Crystal record: CaNiLiGa (R3m)

CaNiLiGa was built from SrNiCuGa (R3m) by replacing Cu by Li, then replacing Sr by Ca.

How was it computed?
The geometry is from r2SCAN (our DFT code, 500 eV cutoff) under symmetry constraints. Values from the hybrid HSE06 (our DFT code), PBEsol (our DFT code) and the machine-learned potential PET-OMat-S follow a separate relaxation.

Computing times, on virtual CPUs of a shared Intel Xeon server
Method | k-points | One run
r2SCAN (our DFT code) | 9×9×9 | 72 s on 1 CPU
PBEsol (our DFT code) | 9×9×9 | 50 s on 1 CPU
rSCAN (GPAW) | 9×9×9 | not given
M11-L (VASP) | 9×9×9 | not given
HSE06 (our DFT code) | 7×7×7 | 83 s on 2 CPUs
PET-OMat-S | n/a | under 1 s on 1 CPU
One run is the wall time to compute the 4-atom cell from scratch, at fixed geometry with those k-points, plus any analysis of its bands, orbitals and charges, which differs between methods.

The properties listed below are for a state with no moment on Ni. The Fermi velocity is from interpolated bands, which at times puts it 10 to 20% too low. HSE06 tends to make a metal's bands too wide and its moments too large, so a GGA is often nearer to measurement. The density of states is a broadened average over interpolated bands, and can be 20% or more from the value at the Fermi level itself.

What does the calculation predict?
Property | r2SCAN | HSE06 | PBEsol | PET-OMat-S
Formation energy (eV/atom) | −0.302 | −0.288 | −0.299 | −0.317
Volume per atom (Å³) | 18.71 | 18.91 | 18.25 | 19.02
Bulk modulus (GPa) | n/a | 47 | 49 | 43
Density of states at E_F (states/eV per atom) | 0.60 | 0.53 | 0.63 | n/a
Shear modulus (GPa) | n/a | 21 | 22 | 19
Debye temperature from elasticity (K) | n/a | 293 | 298 | 280
Highest phonon at Γ (cm⁻¹) | 408 | 403 | 404 | 394
Mean Fermi velocity (10⁵ m/s) | 4.6 | 5.2 | 4.4 | n/a

It has no band gap in r2SCAN, and the states at the Fermi level are mainly Ga p and Ni d. It has none in HSE06 either. With 12×12×12 k-points in place of 9×9×9, r2SCAN gives a mean Fermi velocity of 5.0 × 10⁵ m/s.

What is known of its stability?
At 0 K, r2SCAN finds no imaginary vibration at the zone centre.

Where are the atoms?
data_CaNiLiGa
_symmetry_space_group_name_H-M 'R3m'
_symmetry_Int_Tables_number 160
_cell_length_a 4.209
_cell_length_b 4.209
_cell_length_c 14.635
_cell_angle_alpha 90
_cell_angle_beta 90
_cell_angle_gamma 120
loop_
_atom_site_label
_atom_site_fract_x
_atom_site_fract_y
_atom_site_fract_z
Ni1 0 0 0.1956
Li1 0 0 0.7976
Ga1 0 0 0.5195
Ca1 0 0 0.9943